Cubic La3BiAl4O12 from first principles

La3BiAl4O12 was derived from LaAlO3 (Pm-3m) by replacing 25% of the La by Bi in an ordered pattern.

Method
Structure relaxed by r2SCAN in the program VASP. Also run on that structure: the hybrid HSE06@PBE (GPAW). Relaxed separately: PBEsol (VASP).

Computing times, on virtual CPUs of a shared Intel Xeon server
Method | k-points | One run
r2SCAN (VASP) | 4×4×4 | not given
PBEsol (VASP) | 4×4×4 | not given
TPSS (VASP) | 4×4×4 | not given
HSE06@PBE (GPAW) | 2×2×2 | 3 min on 4 CPUs
One run is the wall time to compute the 20-atom cell from scratch, at fixed geometry with those k-points, plus any analysis of its bands, orbitals and charges, which differs between methods.

A machine-learned potential finds that this structure, once disturbed, distorts and gains at least 9 meV per atom. Spin-orbit coupling is left out of the properties listed below, though the crystal holds Bi.

Properties
Property | r2SCAN | HSE06@PBE | PBEsol
Band gap (eV) | 4.31 | 5.74 | 3.78
Formation energy (eV/atom) | −3.328 | n/a | −3.128
Volume per atom (Å³) | 10.78 | n/a | 10.69
Harmonic-mean electron mass (m_e) | 1.181 | n/a | 1.108

In r2SCAN the gap is indirect; the valence edge is mainly O p; the conduction edge is mainly Bi p and La f.

Stability
At 0 K, the machine-learned potential MACE-MPA-0 finds it unstable, with imaginary vibration at the zone centre (down to 150i cm⁻¹).

Structure
The crystal is cubic (Im-3m). Its primitive cell in extended XYZ format, in Å:
20
Lattice="3.7773 3.7773 3.7773 -3.7773 3.7773 -3.7773 -3.7773 3.7773 3.7773" pbc="T T T"
O -0.001 1.889 -0.001
O -3.778 5.666 0.001
O 0.001 5.666 3.776
O 0.001 5.666 0.001
O -0.001 7.554 1.889
O -3.776 3.778 1.889
O -3.776 7.554 1.889
O -0.001 3.778 1.889
O -1.889 3.776 3.776
O -1.889 3.776 0.001
O 1.889 3.778 3.778
O -1.889 7.555 3.776
Al 0 0 0
Al -3.777 3.777 0
Al 0 3.777 3.777
Al 0 3.777 0
Bi 1.889 1.889 1.889
La -1.889 5.666 1.889
La -1.889 1.889 1.889
La -1.889 1.889 -1.889